Relaxed structures: Nb2W2STe7

In Nb2W2STe7, one S atom in 4 was replaced by Cl or Sb. All runs used one cell of 48 atoms, in which the atoms and the lattice relaxed.

Cl substituting for S in Nb2W2STe7 (P3m1), 1 in 4, relaxed in r2SCAN+rVV10:
{"group": "P3m1", "cell": {"a": 7.126, "c": 27.732}, "sites": [["Cl", "1c", "2/3", "1/3", 0.687], ["Nb", "1c", "2/3", "1/3", 0.378], ["Nb", "1c", "2/3", "1/3", 0.8698], ["Nb", "3d", 0.1716, 0.3431, 0.8698], ["Nb", "3d", 0.1734, 0.3467, 0.3781], ["S", "3d", 0.1671, 0.3342, 0.6832], ["Te", "1b", "1/3", "2/3", 0.3084], ["Te", "1b", "1/3", "2/3", 0.4481], ["Te", "1b", "1/3", "2/3", 0.8002], ["Te", "1b", "1/3", "2/3", 0.9387], ["Te", "1c", "2/3", "1/3", 0.0594], ["Te", "1c", "2/3", "1/3", 0.1887], ["Te", "1c", "2/3", "1/3", 0.5703], ["Te", "3d", 0.1657, 0.3314, 0.5665], ["Te", "3d", 0.1666, 0.3331, 0.1885], ["Te", "3d", 0.1666, 0.3332, 0.0595], ["Te", "3d", 0.3321, 0.1661, 0.312], ["Te", "3d", 0.3324, 0.1662, 0.9363], ["Te", "3d", 0.3325, 0.1662, 0.8028], ["Te", "3d", 0.3326, 0.1663, 0.4446], ["W", "1b", "1/3", "2/3", 0.124], ["W", "1b", "1/3", "2/3", 0.6321], ["W", "3d", 0.3214, 0.1607, 0.6332], ["W", "3d", 0.3336, 0.1668, 0.124]]}

Cl substituting for S in Nb2W2STe7 (P3m1), 1 in 4, relaxed in rVV10:
{"group": "P3m1", "cell": {"a": 7.227, "c": 27.889}, "sites": [["Cl", "1c", "2/3", "1/3", 0.6882], ["Nb", "1c", "2/3", "1/3", 0.3781], ["Nb", "1c", "2/3", "1/3", 0.8692], ["Nb", "3d", 0.16, 0.32, 0.3783], ["Nb", "3d", 0.1701, 0.3403, 0.8691], ["S", "3d", 0.167, 0.334, 0.6843], ["Te", "1b", "1/3", "2/3", 0.3132], ["Te", "1b", "1/3", "2/3", 0.444], ["Te", "1b", "1/3", "2/3", 0.7993], ["Te", "1b", "1/3", "2/3", 0.9384], ["Te", "1c", "2/3", "1/3", 0.0585], ["Te", "1c", "2/3", "1/3", 0.1892], ["Te", "1c", "2/3", "1/3", 0.5703], ["Te", "3d", 0.1661, 0.3322, 0.5662], ["Te", "3d", 0.1666, 0.3332, 0.0585], ["Te", "3d", 0.1668, 0.3336, 0.1893], ["Te", "3d", 0.3326, 0.1663, 0.8012], ["Te", "3d", 0.3326, 0.1663, 0.9366], ["Te", "3d", 0.3341, 0.1671, 0.3097], ["Te", "3d", 0.3348, 0.1674, 0.4472], ["W", "1b", "1/3", "2/3", 0.1239], ["W", "1b", "1/3", "2/3", 0.6329], ["W", "3d", 0.3206, 0.1603, 0.6339], ["W", "3d", 0.3332, 0.1666, 0.1239]]}

Sb substituting for S in Nb2W2STe7 (P3m1), 1 in 4, relaxed in r2SCAN+rVV10:
{"group": "P3m1", "cell": {"a": 7.153, "c": 27.733}, "sites": [["Nb", "1c", "2/3", "1/3", 0.3774], ["Nb", "1c", "2/3", "1/3", 0.8704], ["Nb", "3d", 0.1717, 0.3433, 0.3775], ["Nb", "3d", 0.1726, 0.3451, 0.8697], ["S", "3d", 0.1667, 0.3335, 0.6839], ["Sb", "1c", "2/3", "1/3", 0.6955], ["Te", "1b", "1/3", "2/3", 0.3085], ["Te", "1b", "1/3", "2/3", 0.4464], ["Te", "1b", "1/3", "2/3", 0.8001], ["Te", "1b", "1/3", "2/3", 0.9389], ["Te", "1c", "2/3", "1/3", 0.0584], ["Te", "1c", "2/3", "1/3", 0.1872], ["Te", "1c", "2/3", "1/3", 0.5739], ["Te", "3d", 0.1666, 0.3331, 0.0585], ["Te", "3d", 0.1666, 0.3332, 0.1871], ["Te", "3d", 0.168, 0.336, 0.567], ["Te", "3d", 0.3315, 0.1658, 0.9362], ["Te", "3d", 0.3325, 0.1662, 0.3111], ["Te", "3d", 0.3329, 0.1665, 0.4441], ["Te", "3d", 0.3347, 0.1673, 0.8035], ["W", "1b", "1/3", "2/3", 0.1227], ["W", "1b", "1/3", "2/3", 0.6337], ["W", "3d", 0.3144, 0.1572, 0.6342], ["W", "3d", 0.3336, 0.1668, 0.1227]]}

Sb substituting for S in Nb2W2STe7 (P3m1), 1 in 4, relaxed in rVV10:
{"group": "P3m1", "cell": {"a": 7.256, "c": 27.912}, "sites": [["Nb", "1c", "2/3", "1/3", 0.3775], ["Nb", "1c", "2/3", "1/3", 0.8705], ["Nb", "3d", 0.16, 0.32, 0.3777], ["Nb", "3d", 0.1717, 0.3435, 0.8698], ["S", "3d", 0.1668, 0.3336, 0.6838], ["Sb", "1c", "2/3", "1/3", 0.6955], ["Te", "1b", "1/3", "2/3", 0.3125], ["Te", "1b", "1/3", "2/3", 0.4428], ["Te", "1b", "1/3", "2/3", 0.7997], ["Te", "1b", "1/3", "2/3", 0.9394], ["Te", "1c", "2/3", "1/3", 0.058], ["Te", "1c", "2/3", "1/3", 0.1883], ["Te", "1c", "2/3", "1/3", 0.5729], ["Te", "3d", 0.1665, 0.3331, 0.0581], ["Te", "3d", 0.1668, 0.3336, 0.1883], ["Te", "3d", 0.1682, 0.3364, 0.5656], ["Te", "3d", 0.3317, 0.1659, 0.937], ["Te", "3d", 0.3341, 0.1671, 0.8028], ["Te", "3d", 0.3343, 0.1671, 0.3091], ["Te", "3d", 0.3351, 0.1675, 0.4463], ["W", "1b", "1/3", "2/3", 0.1231], ["W", "1b", "1/3", "2/3", 0.6333], ["W", "3d", 0.3134, 0.1567, 0.6338], ["W", "3d", 0.3333, 0.1666, 0.1231]]}
